Computed properties of Ni3Zn2Al (Cmmm)

Ni3Zn2Al was built from Au3Zn2Al (Cmmm) by replacing Au by Cu, then replacing Cu by Ni.

Structure relaxed by r2SCAN in our DFT code. Relaxed separately: the hybrid HSE06 (our DFT code) and PBEsol (our DFT code).

Computing times, on virtual CPUs of a shared AMD EPYC server
Method | k-points | One run
r2SCAN (our DFT code) | 9×9×13 | 61 s on 1 CPU
PBEsol (our DFT code) | 9×9×13 | 37 s on 1 CPU
r2SCAN (our DFT code, second run) | 9×9×13 | 45 s on 1 CPU
HSE06 (our DFT code) | 7×7×11 | 43 s on 4 CPUs
One run is the wall time to compute the 6-atom cell from scratch, at fixed geometry with those k-points, plus any analysis of its bands, orbitals and charges, which differs between methods.

The cell's proportions changed by 22% as it relaxed. The properties listed below are for a state with no moment on Ni. HSE06 tends to make a metal's bands too wide and its moments too large, so a GGA is often nearer to measurement. The density of states is a broadened average over interpolated bands, and can be 20% or more from the value at the Fermi level itself.

The crystal is orthorhombic (Cmmm). Its primitive cell in JSON:
{"lattice_angstrom": [[1.9036, -5.7027, 0.0], [1.9036, 5.7027, 0.0], [0.0, 0.0, 3.2123]], "species": ["Al", "Zn", "Zn", "Ni", "Ni", "Ni"], "fractional": [[0.5, 0.5, 0.5], [0.8319, 0.1681, 0.5], [0.1681, 0.8319, 0.5], [0.0, 0.0, 0.0], [0.6644, 0.3356, 0.0], [0.3356, 0.6644, 0.0]]}

Property | Method and value
Formation energy (eV/atom) | r2SCAN gives −0.387, HSE06 gives −0.409, PBEsol gives −0.403
Volume per atom (Å³) | r2SCAN gives 11.62, HSE06 gives 11.79, PBEsol gives 11.55
Bulk modulus (GPa) | PBEsol gives 173
Density of states at E_F (states/eV per atom) | r2SCAN gives 0.43, HSE06 gives 0.25, PBEsol gives 0.43
Shear modulus (GPa) | PBEsol gives 70
Debye temperature from elasticity (K) | PBEsol gives 438

It has no band gap in r2SCAN, and the states at the Fermi level are mainly Ni d. It has none in HSE06 either. Local-orbital vdW-DF-C09 in the program SIESTA has no result, as it relaxes the crystal to another structure.

At 0 K, r2SCAN finds no imaginary vibration at the zone centre.